Relaxed structures: AgCuS

In AgCuS, one Ag atom in 8 was replaced by Cd, Au or Pb. All runs used one cell of 24 atoms, in which the atoms and the lattice relaxed.

Cd substituting for Ag in AgCuS (Cmcm), 1 in 8, relaxed in PBEsol (VASP):
{"group": "C2/m", "cell": {"a": 13.461, "b": 7.753, "c": 10.314, "beta": 128.92}, "sites": [["Ag", "2c", 0, 0, 0.5], ["Ag", "4f", 0.25, 0.25, 0.5], ["Ag", "4g", 0, 0.231, 0], ["Ag", "4i", 0.2032, 0, 0.977], ["Cd", "2d", 0, 0.5, 0.5], ["Cu", "4i", 0.0816, 0, 0.2536], ["Cu", "4i", 0.1128, 0.5, 0.2366], ["Cu", "8j", 0.1471, 0.265, 0.7464], ["S", "4i", 0.2196, 0, 0.756], ["S", "4i", 0.2475, 0, 0.2404], ["S", "8j", 0.0246, 0.2674, 0.2589]]}

Au substituting for Ag in AgCuS (Cmcm), 1 in 8, relaxed in PBEsol (VASP):
{"group": "C2/m", "cell": {"a": 13.509, "b": 7.801, "c": 10.297, "beta": 128.5}, "sites": [["Ag", "2b", 0, 0.5, 0], ["Ag", "4e", 0.25, 0.25, 0], ["Ag", "4h", 0, 0.2472, 0.5], ["Ag", "4i", 0.2477, 0.5, 0.5052], ["Au", "2a", 0, 0, 0], ["Cu", "4i", 0.1368, 0, 0.7484], ["Cu", "4i", 0.1391, 0.5, 0.7466], ["Cu", "8j", 0.1123, 0.2523, 0.2514], ["S", "4i", 0.0299, 0.5, 0.2554], ["S", "4i", 0.0304, 0, 0.2505], ["S", "8j", 0.2182, 0.2485, 0.7439]]}

Pb substituting for Ag in AgCuS (Cmcm), 1 in 8, relaxed in PBEsol (VASP):
{"group": "C2/m", "cell": {"a": 13.145, "b": 7.775, "c": 10.442, "beta": 128.35}, "sites": [["Ag", "2c", 0, 0, 0.5], ["Ag", "4f", 0.25, 0.25, 0.5], ["Ag", "4g", 0, 0.3038, 0], ["Ag", "4i", 0.1888, 0.5, 0.9954], ["Cu", "4i", 0.0759, 0, 0.1708], ["Cu", "4i", 0.0823, 0.5, 0.2688], ["Cu", "8j", 0.1556, 0.2415, 0.7529], ["Pb", "2d", 0, 0.5, 0.5], ["S", "4i", 0.2313, 0, 0.7229], ["S", "4i", 0.2454, 0, 0.1757], ["S", "8j", 0.0246, 0.2287, 0.2553]]}
